Relaxed structures: LaRu2Si2

Films of LaRu2Si2 with (101) faces were cut to different thicknesses. Each has the bulk's composition, and bare surfaces. The in-plane lattice was held at the bulk's, and all atoms relaxed.

The (101) surface of LaRu2Si2 (I4/mmm), 3.9 Å film, relaxed in PBE (GPAW):
5
Lattice="5.8301 0 0 -1.5439 3.952 0 0 0 15.8241" pbc="T T F"
Si 0.159 2.34 6.441
Ru 1.53 0.598 7.106
La 2.742 3.349 7.912
Ru -0.332 2.148 8.718
Si 1.039 0.406 9.383

The (101) surface of LaRu2Si2 (I4/mmm), 7.8 Å film, relaxed in PBE (GPAW):
10
Lattice="5.8301 0 0 -1.5439 3.952 0 0 0 19.7299" pbc="T T F"
Si -0.242 2.183 6.585
Ru 1.343 0.525 7.026
La 2.739 3.347 7.83
Ru -0.155 2.217 8.94
Si 1.617 0.632 9.379
Si 3.867 1.511 10.351
Ru 4.096 3.878 10.79
La 1.202 2.747 11.9
Ru 4.141 1.618 12.703
Si 4.183 3.912 13.145

The (101) surface of LaRu2Si2 (I4/mmm), 11.7 Å film, relaxed in PBE (GPAW):
15
Lattice="5.8301 0 0 -1.5439 3.952 0 0 0 23.6356" pbc="T T F"
Si -0.235 2.186 6.572
Ru 1.354 0.529 7.032
La 2.761 3.356 7.825
Ru -0.178 2.208 8.927
Si 1.577 0.616 9.385
Si 3.888 1.519 10.412
Ru 4.091 3.876 10.834
La 1.198 2.746 11.818
Ru 4.136 1.616 12.802
Si 0.053 0.021 13.223
Si 2.363 0.923 14.251
Ru 2.575 3.284 14.708
La -0.364 2.135 15.811
Ru 2.587 1.011 16.604
Si 2.632 3.306 17.064
